Pd2Te2I3Br (Pm)

Pd2Te2I3Br was derived from PdTeI2 (P-1) by replacing 25% of the I by Br in an ordered pattern.

The geometry is from r2SCAN+D3(BJ) (our DFT code, 500 eV cutoff) under symmetry constraints. Single-point runs followed with GAM (VASP). Values from rVV10 (our DFT code) follow a separate relaxation.

Computing times, on virtual CPUs of a shared AMD EPYC server
Method | k-points | One run
r2SCAN+D3(BJ) (our DFT code) | 10×6×5 | 3.6 min on 1 CPU
rVV10 (our DFT code) | 10×6×5 | 2.4 min on 1 CPU
GAM (VASP) | 10×6×5 | not given
One run is the wall time to compute the 8-atom cell from scratch, at fixed geometry with those k-points, plus any analysis of its bands, orbitals and charges, which differs between methods.

The formation energy's elemental references include the Br2 molecule and the I2 molecule. GAM is a nonseparable gradient functional of the Minnesota family, made for molecules, including those with transition metals. The density of states is a broadened average over interpolated bands, and can be 20% or more from the value at the Fermi level itself.

The crystal is monoclinic (Pm). Its primitive cell in extended XYZ format, in Å:
8
Lattice="3.9747 -0.241 -0.2343 0.4278 6.9167 0.1445 0.7126 3.3124 8.6824" pbc="T T T"
Pd 1.45 3.35 4.174
Pd 3.67 6.667 4.464
Te 1.669 7.951 3.167
Te 3.451 2.069 5.491
Br 1.674 5.397 5.866
I 3.437 4.626 2.619
I 1.982 8.382 8.02
I 3.128 1.51 0.57

Formation energy (eV/atom): r2SCAN+D3(BJ) gives −0.470, rVV10 gives −0.503
Volume per atom (Å³): r2SCAN+D3(BJ) gives 29.81, rVV10 gives 30.70
Density of states within 0.4 eV of E_F (states/eV per atom): r2SCAN+D3(BJ) gives 0.16, rVV10 gives 0.24, GAM gives 0.21

It has no band gap in r2SCAN+D3(BJ), and the states at the Fermi level are mainly I p, Te p and Pd d.

At 0 K, r2SCAN+D3(BJ) finds it unstable, with imaginary vibration at the zone centre (down to 30i cm⁻¹).